Relaxed structures: Pd

One point defect at a time was put into strained Pd: Pd vacancy; B interstitial. The perfect cell has 27 atoms. Its lattice was held, and the atoms relaxed.

Pd (I4/mmm), under +1% of biaxial strain in the (001) plane, relaxed in PBEsol:
{"group": "I4/mmm", "cell": {"a": 2.767, "c": 3.817}, "sites": [["Pd", "2a", 0, 0, 0]]}

A neutral Pd vacancy in Pd (I4/mmm), under +1% of biaxial strain in the (001) plane, 27-atom cell, relaxed in PBEsol:
{"group": "I4/mmm", "cell": {"a": 8.302, "c": 11.451}, "sites": [["Pd", "4e", 0, 0, 0.333], ["Pd", "8h", 0.1673, 0.1673, 0.5], ["Pd", "8i", 0, 0.3292, 0], ["Pd", "16m", 0.164, 0.164, 0.164], ["Pd", "16n", 0, 0.3331, 0.3333]]}

A neutral B interstitial in Pd (I4/mmm), under +1% of biaxial strain in the (001) plane, 27-atom cell, relaxed in PBEsol:
{"group": "I4/mmm", "cell": {"a": 8.302, "c": 11.451}, "sites": [["B", "2a", 0, 0, 0], ["Pd", "2b", 0, 0, 0.5], ["Pd", "4e", 0, 0, 0.1752], ["Pd", "8h", 0.1728, 0.1728, 0], ["Pd", "8j", 0, 0.3339, 0.5], ["Pd", "16m", 0.1672, 0.1672, 0.3334], ["Pd", "16n", 0, 0.3347, 0.1674]]}
